Crystal record: NaLi3Se2 (Cmme)

NaLi3Se2 was derived from InCu3O2 (Cmme; itself made from Cu2O by substitution) by replacing Cu by Li, then replacing O by Se, then replacing In by Na.

We optimised the atoms and lattice with plane-wave PBEsol in VASP, keeping the symmetry. For comparison we relaxed it with the machine-learned potential PET-OMat-S.

Computing times, on virtual CPUs of a shared server
Method | k-points | One run
PBEsol (VASP) | 5×5×3 | 3.2 min on 1 CPU
PET-OMat-S | n/a | under 1 s on 1 CPU
One run is the wall time to compute the 12-atom cell from scratch, at fixed geometry with those k-points, plus any analysis of its bands, orbitals and charges, which differs between methods.

A machine-learned potential finds that this structure, once disturbed, distorts and gains at least 187 meV per atom.

Orthorhombic, Cmme (No. 67), with a = 7.731 Å, b = 9.111 Å, c = 9.702 Å
Se 4g (0, 3/4, 0.154), 4g (0, 1/4, 0.432)
Li 8n (0.302, 1/4, 0.340), 4d (0, 0, 1/2)
Na 4c (0, 0, 0)

At 0 K, PET-OMat-S finds it unstable, with imaginary vibration at the zone centre (down to 114i cm⁻¹).

Property | Method and value
Band gap (eV) | PBEsol gives 1.59
Formation energy (eV/atom) | PBEsol gives −0.906, PET-OMat-S gives −0.958
Volume per atom (Å³) | PBEsol gives 28.47, PET-OMat-S gives 29.14
Harmonic-mean electron mass (m_e) | PBEsol gives 0.580

In PBEsol the valence edge is mainly Se p; the conduction edge is mainly Li p.